V2FeNiSb8 (P2/m)

The starting structure is that of Fe3NiSb8 (P2/m), with the Fe on one of its sites replaced by V.

Method
VASP relaxed the atoms and the lattice in PBE, with PBE PAW potentials (V_pv, Fe_pv, Ni_pv, Sb), a 520 eV cutoff, Gaussian smearing of 0.1 eV and 8×5×1 k-points along the computed cell's own vectors. The spins are collinear and spin–orbit coupling is left out, so no moment has an orbital part. An atom's moment is the part within a sphere round it, so the atoms' moments needn't add up to the cell's. In a test, such moments on V to Ni lay typically 0.2 to 0.4 μB from measured ordered moments. In a test, a search of spin orders like the one below ended with antiparallel spins for three in four known antiferromagnets, and with parallel ones for seven in eight ferromagnets.

Computing times, on virtual CPUs of a shared Intel Xeon server
Method | k-points | Work | Runs | Total CPU time
PBE (VASP) | 8×5×1 | 1 cell of 24 atoms, relaxed | 11 | 16 h
A total includes any relaxation, mostly from another method's geometry, and further runs for band edges, spin states, other properties or references, whose cells and meshes can differ.

The PBE formation energy is against the pure elements, each relaxed by the same method, and has no fitted corrections. In a test on known compounds, such values lay typically 0.05 eV per atom from measured enthalpies, and over 0.18 in one case of ten. It doesn't show whether the crystal is stable against other compounds.

Results
Net spin moment of the 24-atom cell: PBE gives 0.01 μB
Formation energy: PBE gives −0.027 eV/atom
Volume: PBE gives 22.20 Å³ per atom

In PBE the state given has antiparallel spins that cancel, and no gap or one of under 0.1 eV. Its spins started with sizes of 2.5 μB on V and 3 μB on Fe. The cell was doubled to hold this order. The crystal was first relaxed from a start with parallel spins, and two other patterns of signs were then tried at that geometry. The lower lay 4 meV per atom of Fe or V below the first state, so it was relaxed in its turn and is the one given. The first had parallel spins, with a net moment of 10.88 μB for this cell. So small a difference leaves the true order open. The relaxation kept the symmetry of the atoms and their starting spins. Any distortions of under 0.02 Å were then averaged out.

Structure
The crystal is monoclinic (P2/m). Its 24-atom cell in extended XYZ format, in Å:
24
Lattice="0 -3.292 0 -5.9705 0 0.002 0.0963 0 -27.1045" pbc="T T T"
V -2.93 -1.646 -16.949
V -2.896 -1.646 -23.706
V -2.978 -1.646 -3.397
V -2.944 -1.646 -10.154
Fe 0 0 0
Fe 0.048 0 -13.552
Ni 0.072 0 -20.328
Ni 0.024 0 -6.776
Sb -1.742 -1.646 -14.455
Sb -1.745 -1.646 -21.231
Sb -4.081 -1.646 -19.423
Sb -4.085 -1.646 -26.2
Sb -4.842 0 -15.884
Sb -4.852 0 -22.725
Sb -0.974 0 -17.93
Sb -0.984 0 -24.771
Sb -1.79 -1.646 -0.903
Sb -1.793 -1.646 -7.679
Sb -4.129 -1.646 -5.871
Sb -4.133 -1.646 -12.648
Sb -4.89 0 -2.332
Sb -4.9 0 -9.173
Sb -1.022 0 -4.378
Sb -1.032 0 -11.218

Spin moments in μB, in the same order of atoms:
PBE: 1.75 −1.75 −1.75 1.75 −1.19 1.19 0.00 0.00 −0.03 0.02 −0.02 0.03 −0.03 0.01 −0.01 0.03 0.03 −0.02 0.02 −0.03 0.03 −0.01 0.01 −0.03